Computed properties of Y3InN2 (P63/mmc)

The starting structure is a calculated one from the Open Quantum Materials Database.

How was it computed?
Structure relaxed by r2SCAN in the program VASP. Also run on that structure: revTPSS (VASP). Relaxed separately: PBEsol (VASP) and the machine-learned potential PET-MAD-S 1.6.

Computing times, on virtual CPUs of a shared Intel Xeon server
Method | k-points | One run
r2SCAN (VASP) | 11×11×2 | not given
r2SCAN (GPAW) | 11×11×2 | 12 min on 8 CPUs
PBEsol (VASP) | 11×11×2 | not given
revTPSS (VASP) | 11×11×2 | not given
TM (VASP) | 11×11×2 | not given
PET-MAD-S 1.6 | n/a | under 1 s on 1 CPU
One run is the wall time to compute the 12-atom cell from scratch, at fixed geometry with those k-points, plus any analysis of its bands, orbitals and charges, which differs between methods.

The density of states is a broadened average over interpolated bands, and can be 20% or more from the value at the Fermi level itself.

Where are the atoms?
The crystal is hexagonal (P63/mmc). Its primitive cell in POSCAR format:
Y3InN2
1.0
3.5043 0 0
-1.7521 3.0348 0
0 0 21.378
N Y In
4 6 2
Direct
0.3333 0.6667 0.568
0.6667 0.3333 0.432
0.6667 0.3333 0.068
0.3333 0.6667 0.932
0 0 0
0 0 0.5
0.3333 0.6667 0.1273
0.6667 0.3333 0.8727
0.6667 0.3333 0.6273
0.3333 0.6667 0.3727
0 0 0.25
0 0 0.75

What does the calculation predict?
Method | Formation energy (eV/atom) | Volume per atom (Å³) | Bulk modulus (GPa) | Density of states within 0.4 eV of E_F (states/eV per atom)
r2SCAN | −1.523 | 18.95 | n/a | 0.32
PBEsol | −1.431 | 18.44 | n/a | 0.41
PET-MAD-S 1.6 | −1.519 | 18.84 | 108 | n/a
revTPSS | n/a | n/a | n/a | 0.38

It has no band gap in r2SCAN, and the states at the Fermi level are mainly Y d.

What is known of its stability?
At 0 K, PET-MAD-S 1.6 finds no imaginary vibration in a supercell of 48 atoms.